K4CdAsP (R3m)

This crystal was derived from K4CdP2 (R-3m) by replacing 50% of the P by As in an ordered pattern.

Method
We optimised the atoms and lattice with plane-wave r2SCAN in our DFT code, keeping the symmetry. We then ran the hybrid B3PW91 (PySCF) on the result. For comparison we relaxed it with PBEsol (our DFT code) and the machine-learned potential PET-OMat-S.

Computing times, on virtual CPUs of a shared Intel Xeon (Granite Rapids) server
Method | k-points | One run
r2SCAN (our DFT code) | 6×6×6 | 2.8 min on 1 CPU
r2SCAN (VASP) | 6×6×6 | not given
PBEsol (our DFT code) | 6×6×6 | 82 s on 1 CPU
r2SCAN+D3(BJ)-ATM (our DFT code) | 6×6×6 | 85 s on 1 CPU
B3PW91 (PySCF) | 3×3×3 | not given
PET-OMat-S | n/a | under 1 s on 1 CPU
One run is the wall time to compute the 7-atom cell from scratch, at fixed geometry with those k-points, plus any analysis of its bands, orbitals and charges, which differs between methods.

The formation energy's elemental references include orthorhombic P.

Structure
data_K4CdAsP
_symmetry_space_group_name_H-M 'R3m'
_symmetry_Int_Tables_number 160
_cell_length_a 5.736
_cell_length_b 5.736
_cell_length_c 27.466
_cell_angle_alpha 90
_cell_angle_beta 90
_cell_angle_gamma 120
loop_
_atom_site_label
_atom_site_fract_x
_atom_site_fract_y
_atom_site_fract_z
As1 0 0 0.589
P1 0 0 0.4115
K1 0 0 0.1069
K2 0 0 0.2936
K3 0 0 0.7092
K4 0 0 0.8913
Cd1 0 0 0.4986

Properties
Property | r2SCAN | B3PW91 | PBEsol | PET-OMat-S
Band gap (eV) | 1.06 | 1.82 | 0.74 | n/a
Formation energy (eV/atom) | −0.513 | n/a | −0.366 | −0.395
Volume per atom (Å³) | 37.26 | n/a | 36.24 | 38.17
Bulk modulus (GPa) | 17 | n/a | 17 | 15
Harmonic-mean electron mass (m_e) | 0.272 | n/a | 0.246 | n/a
Harmonic-mean hole mass (m_e) | 2.16 | n/a | 2.02 | n/a
Shear modulus (GPa) | 8 | n/a | 8 | 7
Debye temperature from elasticity (K) | 185 | n/a | 184 | 176

In r2SCAN the gap is indirect; the valence edge is mainly As p and P p. mBJ in the program VASP has no result, as it failed a test of convergence.

Stability
At 0 K, PBEsol finds no imaginary vibration at the zone centre.